Relaxed structures: B2O3

In B2O3, every O atom was replaced by S or Se. Each began in the structure of B2O3, and the atoms and the lattice relaxed within its symmetry.

B2O3 (Cmc21), relaxed in r2SCAN+D3(BJ):
{"group": "Cmc2_1", "cell": {"a": 7.79, "b": 4.601, "c": 4.123}, "sites": [["B", "8b", 0.1649, 0.1597, 0.4987], ["O", "4a", 0, 0.2477, 0.5675], ["O", "8b", 0.2083, 0.1309, 0.1475]]}

B2S3 (Cmc21), relaxed in PBEsol:
{"group": "Cmc2_1", "cell": {"a": 9.484, "b": 5.603, "c": 5.235}, "sites": [["B", "8b", 0.1647, 0.1606, 0.4989], ["S", "4a", 0, 0.3061, 0.6174], ["S", "8b", 0.1731, 0.1641, 0.1223]]}

B2S3 (Cmc21), relaxed in r2SCAN+D3(BJ):
{"group": "Cmc2_1", "cell": {"a": 9.526, "b": 5.629, "c": 5.264}, "sites": [["B", "8b", 0.1644, 0.1613, 0.4993], ["S", "4a", 0, 0.3056, 0.6137], ["S", "8b", 0.1749, 0.1617, 0.1238]]}

B2Se3 (Cmc21), relaxed in r2SCAN:
{"group": "Cmc2_1", "cell": {"a": 10.22, "b": 6.03, "c": 5.648}, "sites": [["B", "8b", 0.1655, 0.1588, 0.4997], ["Se", "4a", 0, 0.3052, 0.6157], ["Se", "8b", 0.1717, 0.1671, 0.1224]]}

B2Se3 (Cmc21), relaxed in PBEsol:
{"group": "Cmc2_1", "cell": {"a": 10.111, "b": 5.954, "c": 5.589}, "sites": [["B", "8b", 0.1658, 0.1584, 0.4991], ["Se", "4a", 0, 0.3084, 0.6209], ["Se", "8b", 0.1685, 0.1708, 0.1204]]}
